Relaxed structures: ScRh4Ga3

In ScRh4Ga3, every Ga atom was replaced by Al or In. Each began in the structure of ScRh4Ga3, and the atoms and the lattice relaxed within its symmetry.

ScRh4Ga3 (Pmmm), relaxed in PBEsol (GPAW):
{"group": "Pmmm", "cell": {"a": 3.169, "b": 4.224, "c": 8.428}, "sites": [["Ga", "1c", 0, 0, 0.5], ["Ga", "2r", 0, 0.5, 0.2498], ["Rh", "1f", 0.5, 0.5, 0], ["Rh", "1h", 0.5, 0.5, 0.5], ["Rh", "2s", 0.5, 0, 0.2594], ["Sc", "1a", 0, 0, 0]]}

ScRh4Ga3 (Pmmm), relaxed in MS-PBEl (VASP):
{"group": "Pmmm", "cell": {"a": 3.153, "b": 4.259, "c": 8.483}, "sites": [["Ga", "1c", 0, 0, 0.5], ["Ga", "2r", 0, 0.5, 0.2506], ["Rh", "1f", 0.5, 0.5, 0], ["Rh", "1h", 0.5, 0.5, 0.5], ["Rh", "2s", 0.5, 0, 0.261], ["Sc", "1a", 0, 0, 0]]}

ScRh4Al3 (Pmmm), relaxed in PBEsol (GPAW):
{"group": "Pmmm", "cell": {"a": 3.08, "b": 4.262, "c": 8.513}, "sites": [["Al", "1c", 0, 0, 0.5], ["Al", "2r", 0, 0.5, 0.2529], ["Rh", "1f", 0.5, 0.5, 0], ["Rh", "1h", 0.5, 0.5, 0.5], ["Rh", "2s", 0.5, 0, 0.2598], ["Sc", "1a", 0, 0, 0]]}

ScRh4Al3 (Pmmm), relaxed in MS-PBEl (VASP):
{"group": "Pmmm", "cell": {"a": 3.073, "b": 4.288, "c": 8.558}, "sites": [["Al", "1c", 0, 0, 0.5], ["Al", "2r", 0, 0.5, 0.2536], ["Rh", "1f", 0.5, 0.5, 0], ["Rh", "1h", 0.5, 0.5, 0.5], ["Rh", "2s", 0.5, 0, 0.2612], ["Sc", "1a", 0, 0, 0]]}

ScRh4In3 (Pmmm), relaxed in PBEsol (GPAW):
{"group": "Pmmm", "cell": {"a": 3.358, "b": 4.384, "c": 8.798}, "sites": [["In", "1c", 0, 0, 0.5], ["In", "2r", 0, 0.5, 0.2475], ["Rh", "1f", 0.5, 0.5, 0], ["Rh", "1h", 0.5, 0.5, 0.5], ["Rh", "2s", 0.5, 0, 0.2477], ["Sc", "1a", 0, 0, 0]]}

ScRh4In3 (Pmmm), relaxed in MS-PBEl (VASP):
{"group": "Pmmm", "cell": {"a": 3.389, "b": 4.396, "c": 8.828}, "sites": [["In", "1c", 0, 0, 0.5], ["In", "2r", 0, 0.5, 0.2475], ["Rh", "1f", 0.5, 0.5, 0], ["Rh", "1h", 0.5, 0.5, 0.5], ["Rh", "2s", 0.5, 0, 0.2493], ["Sc", "1a", 0, 0, 0]]}

ScRh4Al3 (Pmmm), held on the lattice of ScRh4Ga3, relaxed in r2SCAN (VASP):
{"group": "Pmmm", "cell": {"a": 3.175, "b": 4.237, "c": 8.455}, "sites": [["Al", "1c", 0, 0, 0.5], ["Al", "2r", 0, 0.5, 0.2554], ["Rh", "1f", 0.5, 0.5, 0], ["Rh", "1h", 0.5, 0.5, 0.5], ["Rh", "2s", 0.5, 0, 0.2605], ["Sc", "1a", 0, 0, 0]]}

ScRh4Al3 (Pmmm), held on the lattice of ScRh4Ga3, relaxed in PBEsol (GPAW):
{"group": "Pmmm", "cell": {"a": 3.169, "b": 4.224, "c": 8.428}, "sites": [["Al", "1c", 0, 0, 0.5], ["Al", "2r", 0, 0.5, 0.254], ["Rh", "1f", 0.5, 0.5, 0], ["Rh", "1h", 0.5, 0.5, 0.5], ["Rh", "2s", 0.5, 0, 0.2595], ["Sc", "1a", 0, 0, 0]]}

ScRh4Al3 (Pmmm), held on the lattice of ScRh4Ga3, relaxed in MS-PBEl (VASP):
{"group": "Pmmm", "cell": {"a": 3.153, "b": 4.259, "c": 8.483}, "sites": [["Al", "1c", 0, 0, 0.5], ["Al", "2r", 0, 0.5, 0.2545], ["Rh", "1f", 0.5, 0.5, 0], ["Rh", "1h", 0.5, 0.5, 0.5], ["Rh", "2s", 0.5, 0, 0.2608], ["Sc", "1a", 0, 0, 0]]}
